Relaxed structures: TaMo5

In TaMo5, every Ta atom was replaced by Ti or Nb. Each began in the structure of TaMo5, and the atoms and the lattice relaxed within its symmetry.

TaMo5 (P4/mmm), relaxed in r2SCAN (our DFT code):
{"group": "P4/mmm", "cell": {"a": 3.171, "c": 9.539}, "sites": [["Mo", "1d", 0.5, 0.5, 0.5], ["Mo", "2g", 0, 0, 0.3348], ["Mo", "2h", 0.5, 0.5, 0.1722], ["Ta", "1a", 0, 0, 0]]}

TaMo5 (P4/mmm), relaxed in BLYP (VASP):
{"group": "P4/mmm", "cell": {"a": 3.226, "c": 9.7}, "sites": [["Mo", "1d", 0.5, 0.5, 0.5], ["Mo", "2g", 0, 0, 0.3348], ["Mo", "2h", 0.5, 0.5, 0.1719], ["Ta", "1a", 0, 0, 0]]}

TaMo5 (P4/mmm), relaxed in MS-PBEl (VASP):
{"group": "P4/mmm", "cell": {"a": 3.165, "c": 9.522}, "sites": [["Mo", "1d", 0.5, 0.5, 0.5], ["Mo", "2g", 0, 0, 0.3346], ["Mo", "2h", 0.5, 0.5, 0.1716], ["Ta", "1a", 0, 0, 0]]}

TiMo5 (P4/mmm), relaxed in r2SCAN (our DFT code):
{"group": "P4/mmm", "cell": {"a": 3.146, "c": 9.493}, "sites": [["Mo", "1d", 0.5, 0.5, 0.5], ["Mo", "2g", 0, 0, 0.3325], ["Mo", "2h", 0.5, 0.5, 0.1712], ["Ti", "1a", 0, 0, 0]]}

TiMo5 (P4/mmm), relaxed in PBEsol (our DFT code):
{"group": "P4/mmm", "cell": {"a": 3.123, "c": 9.421}, "sites": [["Mo", "1d", 0.5, 0.5, 0.5], ["Mo", "2g", 0, 0, 0.3323], ["Mo", "2h", 0.5, 0.5, 0.1703], ["Ti", "1a", 0, 0, 0]]}

TiMo5 (P4/mmm), relaxed in BLYP (VASP):
{"group": "P4/mmm", "cell": {"a": 3.199, "c": 9.646}, "sites": [["Mo", "1d", 0.5, 0.5, 0.5], ["Mo", "2g", 0, 0, 0.332], ["Mo", "2h", 0.5, 0.5, 0.1703], ["Ti", "1a", 0, 0, 0]]}

NbMo5 (P4/mmm), relaxed in PBEsol (our DFT code):
{"group": "P4/mmm", "cell": {"a": 3.149, "c": 9.47}, "sites": [["Mo", "1d", 0.5, 0.5, 0.5], ["Mo", "2g", 0, 0, 0.3348], ["Mo", "2h", 0.5, 0.5, 0.1716], ["Nb", "1a", 0, 0, 0]]}

NbMo5 (P4/mmm), relaxed in BLYP (VASP):
{"group": "P4/mmm", "cell": {"a": 3.225, "c": 9.698}, "sites": [["Mo", "1d", 0.5, 0.5, 0.5], ["Mo", "2g", 0, 0, 0.3347], ["Mo", "2h", 0.5, 0.5, 0.1716], ["Nb", "1a", 0, 0, 0]]}

NbMo5 (P4/mmm), relaxed in MS-PBEl (VASP):
{"group": "P4/mmm", "cell": {"a": 3.167, "c": 9.527}, "sites": [["Mo", "1d", 0.5, 0.5, 0.5], ["Mo", "2g", 0, 0, 0.3347], ["Mo", "2h", 0.5, 0.5, 0.1717], ["Nb", "1a", 0, 0, 0]]}
